Relaxed structures from a DFT study of Sr on Ti's site in TiO2 (I41/amd)

They can include metastable forms and reference structures, such as a clean host or a free molecule. Learned potentials proposed many of the starting structures, and made any amorphous part.

A periodic cell (O48SrTi23, charge -2), relaxed in r2SCAN:
72
Lattice="0 0 9.58 -7.5551 7.5551 0 -9.4438 -1.8888 4.79" pbc="T T T"
Ti -7.536 6.556 1.128
Ti -3.83 2.855 1.267
O -5.695 2.842 1.648
O -9.432 6.601 1.567
O -7.53 6.72 3.139
O -7.593 2.882 3.171
O -11.333 6.677 3.179
O -3.892 2.83 3.331
Ti -9.463 2.817 3.484
Ti -9.418 6.634 3.541
Ti -5.649 -0.94 3.597
O -9.446 0.94 3.61
Ti -5.695 2.806 3.645
O -9.406 4.838 3.854
O -5.761 0.921 4.041
O -1.938 0.983 4.018
O -13.22 4.72 4.003
O -5.739 4.725 4.008
O -9.414 -1.161 5.345
O -9.564 3.049 5.345
O -9.463 6.641 5.539
O -5.638 -0.951 5.587
O -13.263 2.847 5.586
O -5.663 2.821 5.615
Ti -9.464 4.776 5.913
Sr -9.436 0.946 5.986
Ti -1.88 0.956 5.984
Ti -13.221 4.724 5.989
Ti -5.679 4.711 5.985
Ti -5.609 0.927 6.061
O -3.747 0.946 6.436
O -15.101 4.693 6.387
O -7.574 4.708 6.352
O -11.348 4.782 6.393
O -7.335 0.916 6.635
O -11.544 1.005 6.624
O -1.846 0.877 7.947
O -9.461 4.611 7.927
O -5.661 4.641 7.961
O -13.22 4.716 7.973
O -5.538 0.933 8.122
Ti -7.578 4.686 8.33
O -9.438 0.948 8.365
Ti -3.745 0.967 8.437
Ti -15.116 4.706 8.38
Ti -11.324 4.738 8.378
Ti -7.569 0.927 8.496
Ti -11.336 0.958 8.487
O -7.546 6.486 8.642
O -7.471 -0.978 8.821
O -7.489 2.792 8.821
O -11.406 2.866 8.815
O -3.668 2.854 8.838
O -11.25 6.605 8.804
O -7.547 4.693 10.331
O -3.773 0.96 10.412
O -15.09 4.695 10.375
O -11.365 4.75 10.373
O -7.493 0.923 10.49
O -11.393 0.968 10.48
Ti -7.523 -0.974 10.781
Ti -7.563 2.825 10.782
Ti -11.366 2.868 10.774
Ti -11.32 6.623 10.778
O -9.422 -1.007 11.067
O -9.467 2.894 11.072
O -5.638 -0.963 11.184
O -13.251 2.856 11.178
O -7.521 -1.024 12.74
O -11.366 2.917 12.731
Ti -9.429 -0.95 13.063
Ti -13.237 2.826 13.174

A periodic cell (O48SrTi23), relaxed in r2SCAN:
72
Lattice="0 0 9.58 -7.5551 7.5551 0 -9.4438 -1.8888 4.79" pbc="T T T"
Ti -3.819 2.878 1.275
Ti -7.517 6.309 1.496
O -5.694 2.843 1.667
O -9.38 6.66 1.686
O -7.582 2.914 3.197
O -11.34 6.647 3.215
O -3.866 2.769 3.319
O -7.53 6.572 3.337
Ti -5.668 -0.932 3.613
O -9.402 0.929 3.615
Ti -9.447 2.825 3.64
Ti -5.676 2.809 3.654
Ti -9.5 6.637 3.7
O -1.946 0.984 3.977
O -13.221 4.748 4.02
O -5.636 4.72 4.046
O -9.477 4.757 3.985
O -5.776 0.934 4.054
O -9.389 -1.81 4.881
O -9.395 2.835 5.513
O -5.655 -0.949 5.597
O -5.704 2.833 5.646
O -13.359 2.881 5.603
O -9.496 6.617 5.611
Sr -9.582 0.37 5.906
Ti -2.006 0.977 5.91
Ti -9.453 4.637 5.954
Ti -13.193 4.733 6.013
Ti -5.639 4.698 6.021
Ti -5.687 0.94 6.061
O -3.803 0.948 6.402
O -11.324 4.695 6.407
O -7.552 4.779 6.414
O -7.456 0.877 6.545
O -15.106 4.753 6.49
O -11.526 1.245 6.592
O -1.871 0.981 7.876
O -13.173 4.74 8.006
O -9.435 4.681 7.987
O -5.671 4.688 8.009
O -5.596 0.997 8.078
O -9.469 0.903 8.282
Ti -7.55 4.606 8.345
Ti -7.627 0.943 8.4
Ti -3.776 1.002 8.411
Ti -11.279 4.773 8.424
Ti -11.351 1.056 8.457
Ti -15.006 4.701 8.462
O -7.561 6.692 8.532
O -7.45 -0.952 8.77
O -7.553 2.829 8.797
O -3.705 2.874 8.846
O -11.25 6.652 8.816
O -11.376 2.903 8.864
O -7.488 0.944 10.427
O -3.663 0.992 10.407
O -15.034 4.718 10.409
O -7.53 4.677 10.351
O -11.288 4.781 10.409
O -11.42 0.994 10.454
Ti -7.379 -0.956 10.701
Ti -7.573 2.748 10.847
Ti -11.32 2.874 10.834
Ti -11.247 6.658 10.793
O -9.42 -0.924 10.876
O -9.447 2.88 11.148
O -5.574 -0.891 11.16
O -13.229 2.883 11.23
O -7.514 -0.979 12.647
Ti -9.435 -0.807 12.676
O -11.341 2.885 12.803
Ti -13.22 2.852 13.211

A periodic cell (O96SrTi47, charge -2), relaxed in r2SCAN:
144
Lattice="0 -7.5551 9.58 0 7.5551 9.58 -11.3326 -7.5551 0" pbc="T T T"
O -3.784 -2.828 0.8
Ti -7.483 -4.726 1.278
O -1.896 -0.972 1.605
O -5.61 -4.718 1.657
O -9.211 -4.719 1.837
O -3.725 -4.72 3.198
O -3.783 -0.91 3.19
O -0.001 -0.905 3.17
O -7.429 -4.721 3.33
Ti -9.456 -8.489 3.593
O -11.331 -4.719 3.599
Ti -5.671 -0.94 3.603
Ti -1.882 -0.935 3.588
Ti -9.45 -4.718 3.702
Ti -5.633 -4.718 3.659
O -9.401 -6.619 4.034
O -5.596 -6.623 4.033
O -5.598 -2.814 4.031
O -1.887 -2.82 3.984
O -1.928 0.939 4.029
O -9.419 -8.498 5.586
O -5.652 -4.719 5.632
O -1.882 -4.719 5.582
O -5.668 -0.941 5.602
O -1.916 -0.942 5.581
O -9.326 -4.72 5.684
O -2.007 2.835 5.682
Ti -9.445 -10.377 5.976
Ti -9.414 -6.613 6.005
Ti -5.649 -6.616 6.004
Ti -9.42 -2.825 6.006
Ti -5.655 -2.822 6.003
Ti -1.898 -2.821 5.973
Ti -5.681 0.938 6.005
Ti -1.912 0.941 6.004
O -11.331 -6.58 6.349
O -0.004 -2.762 6.299
O -0.003 4.692 6.349
O -7.525 -6.648 6.413
O -3.777 -6.6 6.403
O -7.53 -2.792 6.413
O -3.782 -2.835 6.402
O -3.804 0.91 6.412
O -1.899 -6.646 7.95
O -1.905 -2.782 7.94
O -9.439 -10.358 7.954
O -9.416 -6.571 7.97
O -5.651 -6.601 8.002
O -9.422 -2.86 7.972
O -5.655 -2.835 7.999
O -5.68 0.952 7.999
O -1.909 0.964 7.971
O -1.915 4.7 7.972
Ti -11.328 -6.596 8.322
Ti -0.008 -2.838 8.295
Ti -0.005 4.707 8.322
Ti -7.569 -10.406 8.4
Ti -7.545 -6.615 8.396
Ti -3.768 -6.591 8.401
O -0.002 -4.72 8.408
Ti -7.548 -2.833 8.396
Ti -3.773 -2.837 8.4
Ti -3.787 0.948 8.394
Ti -7.565 0.955 8.399
O -11.292 -8.399 8.66
O 0.001 6.513 8.658
O -7.559 -8.503 8.8
O -3.781 -8.492 8.801
O -11.33 -4.721 8.771
O -7.537 -4.722 8.802
O -3.742 -4.714 8.824
O -7.556 -0.943 8.803
O -3.78 -0.94 8.802
O -3.788 2.838 8.798
O -0.004 -6.829 10.163
O -0.092 -2.612 10.159
O -0.009 0.976 10.333
O -0.004 4.693 10.332
O -7.52 -10.39 10.383
O -7.56 -6.614 10.382
O -3.805 -6.605 10.386
O -7.551 -2.833 10.382
O -3.817 -2.825 10.385
O -7.523 0.942 10.385
O -3.791 0.949 10.378
Ti -0.006 -0.889 10.717
Ti -0.001 2.834 10.746
Ti 0 6.555 10.72
Sr -11.326 -12.275 10.794
Ti -7.559 -8.507 10.785
Ti -3.781 -8.492 10.786
Ti -7.579 -4.723 10.79
Ti -7.557 -0.942 10.788
Ti -3.782 -0.941 10.788
Ti -3.755 2.837 10.789
Ti -3.845 -4.714 10.854
O -9.448 -8.495 11.181
O -5.67 -8.497 11.197
O -9.457 -4.72 11.177
O -5.722 -4.722 11.236
O -9.441 -0.974 11.187
O -5.67 -0.94 11.202
O -1.902 -0.89 11.191
O -1.878 2.834 11.177
O -2.117 -4.7 11.412
O -7.559 -8.522 12.768
O -7.609 -4.72 12.779
O -3.783 -0.974 12.774
O -0.005 -0.982 12.75
O -7.557 -0.917 12.774
O -0.001 2.835 12.756
O -3.901 -4.729 12.911
Ti -9.46 -8.505 13.17
Ti -9.462 -4.72 13.178
Ti -5.703 -4.721 13.236
Ti -5.67 -0.942 13.188
Ti -1.885 -0.949 13.17
Ti -1.875 2.835 13.178
Ti -1.897 -4.719 13.276
O -9.399 -10.376 13.614
O -9.451 -6.62 13.566
O -5.741 -6.623 13.611
O -9.452 -2.822 13.572
O -5.736 -2.818 13.611
O -1.933 -2.821 13.614
O -1.885 0.937 13.572
O -9.424 -8.497 15.164
O -9.454 -4.721 15.162
O -5.685 -4.721 15.211
O -5.668 -0.943 15.185
O -1.919 -0.942 15.166
Ti -9.44 -6.617 15.556
Ti -5.686 -2.825 15.585
Ti -1.918 -2.825 15.585
Ti -1.891 0.937 15.554
O -0.001 0.876 15.879
O -7.556 -6.606 15.984
O -7.559 -2.839 15.983
O -3.808 -2.796 15.993
O -9.435 -6.647 17.527
O -5.684 -2.839 17.58
Ti -0.004 0.944 17.877
Ti -3.791 -2.826 17.974
O -7.588 -4.726 18.402

A periodic cell (O96SrTi47), relaxed in r2SCAN:
144
Lattice="0 -7.5551 9.58 0 7.5551 9.58 -11.3326 -7.5551 0" pbc="T T T"
O -11.299 -7.528 0.052
O -3.757 -2.813 0.809
Ti -7.542 -4.718 1.248
O -5.64 -4.747 1.62
O -1.861 -0.913 1.668
O -3.756 -4.679 3.175
O -3.795 -0.895 3.2
O -11.331 -8.518 3.317
O -7.485 -4.699 3.264
Ti -9.495 -4.679 3.62
Ti -5.672 -4.701 3.614
Ti -9.357 -8.458 3.675
Ti -1.965 -0.885 3.672
O -9.419 -6.59 4.037
O -5.622 -6.604 4.013
O -5.626 -2.809 4.012
O -1.898 -2.798 3.982
O -1.907 0.975 4.031
O -1.919 -4.702 5.539
O -9.382 -8.485 5.617
O -5.683 -4.705 5.601
O -5.637 -0.936 5.588
O -1.935 -0.924 5.615
O -9.399 -4.693 5.664
O -1.939 2.87 5.669
Ti -9.455 -10.385 5.987
Ti -9.436 -6.569 6.008
Ti -5.71 -6.594 5.976
Ti -9.407 -2.816 6.003
Ti -5.643 -2.819 5.994
Ti -1.873 -2.821 5.991
Ti -5.616 0.949 5.977
Ti -1.886 0.999 6.013
O -11.331 -10.35 6.319
O -11.328 -6.619 6.389
O -7.556 -6.598 6.415
O -3.825 -6.594 6.353
O -7.545 -2.781 6.413
O -3.779 -2.836 6.398
O -3.769 0.952 6.41
O 0 4.749 6.415
O -1.904 -6.605 7.829
O -9.437 -10.377 7.957
O -9.436 -6.619 7.994
O -5.654 -6.609 7.989
O -9.44 -2.847 7.999
O -5.664 -2.83 7.987
O -1.887 -2.841 7.956
O -5.67 0.938 7.985
O -1.888 0.958 7.989
O -1.891 4.703 8.008
Ti -11.328 -2.989 8.336
O -11.314 -12.346 8.396
Ti -11.324 -10.464 8.381
Ti -7.558 -10.412 8.385
Ti -11.328 -6.7 8.362
Ti -7.545 -6.615 8.405
Ti -3.769 -6.588 8.369
Ti -7.543 -2.83 8.398
Ti -3.777 -2.841 8.383
Ti -3.78 0.947 8.402
Ti -7.554 0.953 8.371
O -0.032 6.663 8.493
O -0.01 -0.969 8.738
O -7.549 -8.506 8.79
O -3.756 -8.48 8.802
O -11.325 -4.772 8.769
O -7.544 -4.72 8.795
O -3.754 -4.724 8.795
O -7.572 -0.938 8.798
O -3.756 -0.942 8.78
O -3.795 2.843 8.796
O -11.32 -10.445 10.26
O -11.329 -2.917 10.349
O -7.501 -10.396 10.366
O -7.573 -6.619 10.379
O -3.712 -6.595 10.365
O -7.572 -2.822 10.384
O -3.884 -2.825 10.357
O -7.585 0.944 10.356
O -3.759 0.942 10.375
O -0.005 0.877 10.362
Sr -0.05 -5.345 10.702
Ti -0.003 -1.111 10.723
Ti -7.546 -8.516 10.762
Ti -3.775 -8.48 10.78
Ti -7.562 -4.723 10.778
Ti -3.818 -4.707 10.825
Ti -3.788 -0.955 10.764
Ti -7.549 -0.933 10.782
Ti -0.01 2.67 10.803
Ti -3.786 2.836 10.779
Ti -11.325 -1.28 11.067
O -9.443 -8.558 11.15
O -5.649 -8.467 11.179
O -9.459 -4.732 11.164
O -5.707 -4.737 11.205
O -1.895 -1.022 11.154
O -5.682 -0.912 11.184
O -1.883 2.831 11.162
O -9.313 -12.256 11.323
O -2.059 -4.556 11.337
O -9.458 -0.929 11.257
O -7.556 -8.541 12.745
O -3.779 -0.961 12.746
O -0.002 -0.978 12.732
O -7.587 -4.676 12.759
O -7.532 -0.916 12.785
O -0.007 2.818 12.756
O -3.866 -4.764 12.852
Ti -9.454 -8.514 13.126
O -0.018 -4.743 13.051
Ti -1.874 -0.941 13.13
Ti -5.694 -8.489 13.181
Ti -9.437 -4.679 13.154
Ti -5.684 -4.708 13.205
Ti -1.893 -4.651 13.215
Ti -5.634 -0.934 13.188
Ti -1.911 2.896 13.155
O -9.385 -6.611 13.483
O -1.952 0.948 13.488
O -9.429 -10.373 13.603
O -5.745 -6.611 13.595
O -9.446 -2.806 13.568
O -5.689 -2.814 13.595
O -1.94 -2.803 13.621
O -9.414 -8.49 15.122
O -9.412 -4.712 15.125
O -1.903 -0.923 15.136
O -5.641 -4.707 15.185
O -5.688 -0.932 15.169
Ti -9.298 -6.618 15.424
Ti -2.023 0.952 15.426
O -11.33 -6.595 15.624
Ti -5.683 -2.819 15.576
Ti -1.924 -2.802 15.599
O -7.5 -6.597 15.93
O -7.546 -2.847 15.979
O -3.787 -2.767 16.002
O -9.417 -6.642 17.4
Ti -11.323 -6.52 17.423
O -5.669 -2.833 17.574
Ti -3.79 -2.822 17.985
O -7.589 -4.733 18.368

A periodic cell (O48SrTi23), relaxed in HSE06:
72
Lattice="0 0 9.58 -7.5551 7.5551 0 -9.4438 -1.8888 4.79" pbc="T T T"
Ti -3.823 2.871 1.275
Ti -7.522 6.303 1.494
O -5.695 2.846 1.679
O -9.387 6.659 1.69
O -7.587 2.899 3.187
O -11.342 6.647 3.206
O -3.875 2.787 3.313
O -7.533 6.565 3.315
Ti -5.666 -0.931 3.62
O -9.405 0.933 3.63
Ti -9.451 2.835 3.629
Ti -5.666 2.811 3.659
Ti -9.506 6.642 3.694
O -1.94 0.988 3.992
O -13.215 4.746 4.034
O -9.476 4.768 3.991
O -5.758 0.933 4.066
O -5.643 4.723 4.062
O -9.384 -1.823 4.873
O -9.421 2.861 5.487
O -5.668 -0.953 5.589
O -5.691 2.834 5.638
O -13.331 2.878 5.595
O -9.492 6.626 5.589
Sr -9.545 0.402 5.919
Ti -2.01 0.977 5.914
Ti -9.458 4.643 5.946
Ti -13.192 4.728 6.014
Ti -5.635 4.697 6.021
Ti -5.682 0.937 6.061
O -3.798 0.944 6.407
O -11.327 4.707 6.416
O -7.554 4.752 6.424
O -15.106 4.736 6.502
O -7.435 0.891 6.566
O -11.534 1.179 6.6
O -1.87 0.994 7.864
O -13.176 4.739 8.001
O -9.439 4.681 7.975
O -5.675 4.7 7.999
O -5.576 0.985 8.068
O -9.462 0.918 8.274
Ti -7.554 4.597 8.333
Ti -7.637 0.945 8.404
Ti -3.781 1.001 8.415
Ti -11.279 4.772 8.422
Ti -11.346 1.054 8.459
Ti -15.007 4.701 8.46
O -7.57 6.715 8.544
O -7.463 -0.95 8.79
O -7.545 2.834 8.802
O -11.247 6.645 8.828
O -11.371 2.896 8.865
O -3.718 2.875 8.855
O -7.538 4.68 10.35
O -11.426 0.997 10.436
O -7.482 0.951 10.418
O -3.684 0.985 10.395
O -15.038 4.721 10.397
O -11.291 4.776 10.394
Ti -7.374 -0.96 10.712
Ti -11.319 2.869 10.83
Ti -11.25 6.651 10.79
O -9.419 -0.911 10.901
Ti -7.57 2.744 10.856
O -9.45 2.874 11.15
O -5.575 -0.901 11.167
O -13.232 2.881 11.242
O -7.504 -0.968 12.641
Ti -9.435 -0.795 12.676
O -11.342 2.878 12.786
Ti -13.221 2.85 13.211

A periodic cell (O48SrTi23, charge -2), relaxed in HSE06:
72
Lattice="0 0 9.58 -7.5551 7.5551 0 -9.4438 -1.8888 4.79" pbc="T T T"
Ti -7.537 6.553 1.124
Ti -3.829 2.851 1.271
O -9.436 6.609 1.577
O -5.694 2.845 1.653
O -7.531 6.711 3.126
O -7.594 2.873 3.158
O -11.339 6.668 3.168
O -3.905 2.824 3.325
Ti -9.46 2.813 3.483
Ti -9.421 6.63 3.541
Ti -5.654 -0.936 3.599
O -9.443 0.942 3.615
Ti -5.69 2.81 3.645
O -9.405 4.853 3.862
O -1.93 0.984 4.03
O -13.218 4.722 4.014
O -5.732 4.731 4.019
O -5.754 0.922 4.054
O -9.41 -1.177 5.334
O -9.556 3.065 5.332
O -9.463 6.64 5.533
O -5.642 -0.953 5.579
O -13.261 2.848 5.578
O -5.667 2.825 5.606
Ti -9.46 4.776 5.91
Sr -9.436 0.944 5.987
Ti -1.88 0.953 5.985
Ti -13.221 4.722 5.989
Ti -5.673 4.714 5.985
Ti -5.606 0.928 6.064
O -3.747 0.946 6.441
O -15.099 4.694 6.397
O -7.568 4.708 6.363
O -11.348 4.779 6.402
O -7.319 0.918 6.646
O -11.56 1.003 6.637
O -1.847 0.887 7.937
O -9.464 4.616 7.917
O -5.657 4.647 7.951
O -13.222 4.715 7.963
O -5.526 0.937 8.115
Ti -7.578 4.695 8.329
O -9.438 0.942 8.359
Ti -3.754 0.965 8.437
Ti -15.119 4.711 8.378
Ti -11.325 4.735 8.375
Ti -7.576 0.933 8.496
Ti -11.33 0.955 8.488
O -7.552 6.474 8.648
O -7.478 -0.974 8.831
O -7.497 2.794 8.831
O -11.396 2.863 8.826
O -3.674 2.856 8.849
O -11.254 6.6 8.815
O -7.55 4.693 10.325
O -3.775 0.954 10.402
O -15.094 4.697 10.362
O -11.363 4.745 10.361
O -7.498 0.924 10.475
O -11.394 0.965 10.466
Ti -7.525 -0.972 10.78
Ti -7.561 2.827 10.781
Ti -11.362 2.864 10.775
Ti -11.323 6.617 10.779
O -9.422 -1.002 11.083
O -9.464 2.895 11.086
O -5.641 -0.961 11.196
O -13.247 2.856 11.191
O -7.525 -1.018 12.728
O -11.364 2.905 12.72
Ti -9.435 -0.941 13.063
Ti -13.235 2.826 13.177

A periodic cell (O48SrTi23, charge -1, net moment 1 μB), relaxed in HSE06:
72
Lattice="0 0 9.58 -7.5551 7.5551 0 -9.4438 -1.8888 4.79" pbc="T T T"
Ti -3.828 2.861 1.271
Ti -7.537 6.447 1.381
O -5.703 2.9 1.657
O -9.438 6.614 1.682
O -7.588 2.928 3.162
O -11.356 6.683 3.211
O -3.901 2.751 3.311
O -7.536 6.66 3.255
Ti -5.67 -0.918 3.616
O -9.401 0.926 3.617
Ti -9.441 2.793 3.572
Ti -5.688 2.817 3.658
Ti -9.489 6.637 3.651
O -9.484 4.797 3.949
O -1.93 0.996 4.012
O -13.22 4.743 4.026
O -5.653 4.734 4.04
O -5.791 0.937 4.066
O -9.397 -1.543 5.103
O -9.439 2.91 5.428
O -5.685 -0.943 5.594
O -5.66 2.839 5.618
O -13.312 2.873 5.575
O -9.484 6.629 5.581
Sr -9.516 0.611 5.944
Ti -9.487 4.675 5.906
Ti -1.952 0.965 5.95
Ti -13.215 4.727 6.002
Ti -5.615 4.712 5.999
Ti -5.658 0.937 6.072
O -3.781 0.943 6.412
O -11.347 4.728 6.398
O -7.561 4.713 6.351
O -15.084 4.689 6.492
O -7.402 0.971 6.611
O -11.559 1.188 6.626
O -1.874 1.003 7.891
O -9.468 4.57 7.928
O -5.657 4.64 7.957
O -13.184 4.764 8
O -5.552 0.943 8.083
Ti -7.574 4.602 8.248
O -7.607 6.537 8.171
O -9.462 0.944 8.318
Ti -7.632 0.95 8.449
Ti -3.767 0.989 8.421
Ti -15.041 4.717 8.437
Ti -11.297 4.757 8.404
Ti -11.365 1.022 8.486
O -7.479 -0.94 8.815
O -7.51 2.814 8.827
O -11.216 6.627 8.826
O -11.419 2.884 8.863
O -3.712 2.867 8.854
O -7.556 4.785 10.235
O -3.715 0.981 10.402
O -15.054 4.721 10.39
O -11.323 4.769 10.384
O -11.411 0.991 10.451
O -7.494 0.969 10.462
Ti -7.447 -0.95 10.751
Ti -7.556 2.81 10.798
Ti -11.322 2.877 10.815
Ti -11.284 6.639 10.793
O -9.421 -0.958 10.998
O -9.444 2.912 11.12
O -5.606 -0.913 11.176
O -13.225 2.891 11.216
O -7.507 -0.978 12.678
O -11.345 2.872 12.764
Ti -9.437 -0.902 12.856
Ti -13.226 2.841 13.201

A periodic cell (O48SrTi23), relaxed in DD-RSH-CAM:
72
Lattice="0 0 9.58 -7.5551 7.5551 0 -9.4438 -1.8888 4.79" pbc="T T T"
Ti -3.827 2.866 1.277
Ti -7.528 6.307 1.478
O -5.699 2.847 1.685
O -9.399 6.636 1.694
O -7.589 2.897 3.172
O -11.344 6.65 3.198
O -3.884 2.817 3.306
O -7.534 6.579 3.288
Ti -5.665 -0.931 3.625
O -9.413 0.946 3.621
Ti -9.455 2.848 3.609
Ti -5.665 2.814 3.662
Ti -9.509 6.64 3.679
O -1.945 0.982 4.006
O -13.222 4.742 4.046
O -9.471 4.779 3.991
O -5.742 0.933 4.077
O -5.662 4.725 4.075
O -9.386 -1.809 4.888
O -9.435 2.894 5.464
O -5.671 -0.954 5.581
O -5.683 2.837 5.628
O -13.299 2.873 5.589
O -9.485 6.631 5.576
Sr -9.517 0.474 5.9
Ti -2.006 0.974 5.922
Ti -9.462 4.663 5.945
Ti -13.193 4.726 6.015
Ti -5.636 4.702 6.022
Ti -5.666 0.939 6.065
O -3.792 0.94 6.416
O -11.329 4.722 6.428
O -7.555 4.739 6.435
O -15.106 4.708 6.509
O -7.41 0.897 6.592
O -11.54 1.101 6.607
O -1.867 0.997 7.858
O -13.179 4.736 7.994
O -9.433 4.691 7.967
O -5.677 4.71 7.994
O -5.559 0.976 8.063
O -9.452 0.917 8.27
Ti -7.555 4.583 8.333
Ti -7.629 0.938 8.421
Ti -3.777 0.994 8.422
Ti -11.28 4.761 8.42
Ti -11.336 1.035 8.455
Ti -15.01 4.699 8.457
O -7.569 6.736 8.561
O -7.468 -0.956 8.804
O -7.54 2.83 8.811
O -11.241 6.635 8.84
O -11.36 2.886 8.862
O -3.726 2.872 8.867
O -7.543 4.683 10.339
O -11.421 0.992 10.42
O -7.478 0.95 10.412
O -3.715 0.975 10.386
O -15.041 4.723 10.389
O -11.304 4.766 10.379
Ti -7.383 -0.961 10.719
Ti -11.326 2.864 10.82
Ti -11.267 6.643 10.787
O -9.419 -0.916 10.933
Ti -7.568 2.747 10.853
O -5.584 -0.923 11.181
O -13.236 2.87 11.249
O -9.454 2.88 11.156
O -7.506 -0.952 12.64
Ti -9.436 -0.78 12.702
O -11.345 2.884 12.765
Ti -13.218 2.845 13.211

A periodic cell (O48SrTi23, charge -2), relaxed in DD-RSH-CAM:
72
Lattice="0 0 9.58 -7.5551 7.5551 0 -9.4438 -1.8888 4.79" pbc="T T T"
Ti -7.54 6.55 1.121
Ti -3.834 2.849 1.274
O -9.439 6.609 1.586
O -5.697 2.841 1.661
O -7.592 2.866 3.148
O -7.532 6.697 3.115
O -11.339 6.665 3.158
O -3.911 2.825 3.313
Ti -9.458 2.811 3.486
Ti -9.423 6.632 3.541
Ti -5.655 -0.935 3.601
O -9.442 0.942 3.624
Ti -5.691 2.811 3.645
O -9.411 4.859 3.874
O -1.924 0.984 4.04
O -13.218 4.722 4.023
O -5.727 4.731 4.029
O -5.742 0.923 4.066
O -9.411 -1.184 5.328
O -9.539 3.071 5.327
O -9.458 6.643 5.526
O -5.64 -0.954 5.572
O -13.259 2.848 5.571
O -5.667 2.828 5.597
Ti -9.458 4.78 5.907
Sr -9.437 0.943 5.987
Ti -1.878 0.955 5.986
Ti -13.221 4.722 5.989
Ti -5.67 4.717 5.986
Ti -5.603 0.93 6.067
O -3.744 0.947 6.448
O -15.099 4.693 6.404
O -7.564 4.712 6.372
O -11.348 4.773 6.409
O -11.568 0.995 6.643
O -7.313 0.918 6.651
O -1.848 0.897 7.929
O -9.463 4.631 7.906
O -5.657 4.654 7.942
O -13.222 4.717 7.954
O -5.521 0.938 8.102
Ti -7.576 4.695 8.33
O -9.439 0.942 8.351
Ti -3.753 0.963 8.436
Ti -15.12 4.711 8.376
Ti -11.323 4.734 8.373
Ti -7.578 0.933 8.492
Ti -11.328 0.954 8.485
O -7.553 6.47 8.66
O -7.49 -0.975 8.838
O -7.508 2.795 8.838
O -11.388 2.863 8.835
O -11.261 6.6 8.824
O -3.689 2.854 8.859
O -7.553 4.69 10.317
O -3.776 0.95 10.392
O -15.093 4.699 10.351
O -11.361 4.743 10.35
O -7.5 0.923 10.459
O -11.392 0.966 10.452
Ti -7.528 -0.97 10.779
Ti -7.563 2.824 10.781
Ti -11.36 2.862 10.775
Ti -11.326 6.614 10.779
O -9.421 -1.001 11.098
O -9.465 2.892 11.101
O -5.643 -0.962 11.207
O -13.244 2.856 11.203
O -7.525 -1.008 12.72
O -11.364 2.894 12.714
Ti -9.434 -0.939 13.066
Ti -13.233 2.825 13.179

A periodic cell (O48SrTi23, charge -1, net moment 1 μB), relaxed in DD-RSH-CAM:
72
Lattice="0 0 9.58 -7.5551 7.5551 0 -9.4438 -1.8888 4.79" pbc="T T T"
Ti -3.832 2.861 1.275
Ti -7.541 6.474 1.376
O -5.71 2.902 1.659
O -9.447 6.602 1.69
O -7.59 2.916 3.146
O -11.359 6.67 3.202
O -7.539 6.678 3.238
O -3.909 2.807 3.306
Ti -5.671 -0.922 3.625
O -9.421 0.938 3.616
Ti -9.448 2.81 3.552
Ti -9.494 6.64 3.642
Ti -5.686 2.82 3.659
O -9.47 4.811 3.95
O -1.951 0.991 4.03
O -13.241 4.737 4.038
O -5.758 0.939 4.077
O -5.683 4.74 4.053
O -9.413 -1.523 5.113
O -9.465 2.94 5.401
O -5.673 -0.945 5.586
O -5.656 2.839 5.605
O -13.284 2.868 5.573
O -9.476 6.634 5.572
Sr -9.488 0.659 5.95
Ti -9.491 4.695 5.905
Ti -1.944 0.964 5.962
Ti -13.22 4.726 6.002
Ti -5.619 4.713 5.999
Ti -5.638 0.939 6.077
O -3.77 0.943 6.425
O -11.35 4.743 6.407
O -7.561 4.692 6.36
O -15.086 4.684 6.501
O -7.371 0.955 6.634
O -11.564 1.096 6.634
O -1.875 0.988 7.891
O -9.465 4.593 7.913
O -5.653 4.627 7.946
O -13.188 4.745 7.992
O -5.537 0.952 8.08
O -7.57 6.53 8.109
Ti -7.572 4.579 8.245
O -9.452 0.93 8.322
Ti -3.764 0.981 8.432
Ti -15.047 4.717 8.438
Ti -11.299 4.749 8.4
Ti -7.625 0.933 8.462
Ti -11.347 1.003 8.481
O -7.47 -0.947 8.835
O -7.524 2.808 8.833
O -11.222 6.62 8.84
O -11.39 2.875 8.857
O -3.707 2.866 8.87
O -7.554 4.813 10.208
O -11.404 0.989 10.439
O -3.75 0.97 10.397
O -15.06 4.722 10.388
O -11.337 4.76 10.366
O -7.489 0.971 10.453
Ti -7.458 -0.95 10.764
Ti -7.559 2.814 10.797
Ti -11.33 2.873 10.803
Ti -11.3 6.63 10.793
O -9.419 -0.956 11.024
O -9.447 2.926 11.124
O -5.616 -0.933 11.197
O -13.226 2.879 11.219
O -7.509 -0.949 12.682
O -11.35 2.885 12.743
Ti -9.441 -0.889 12.883
Ti -13.224 2.834 13.2
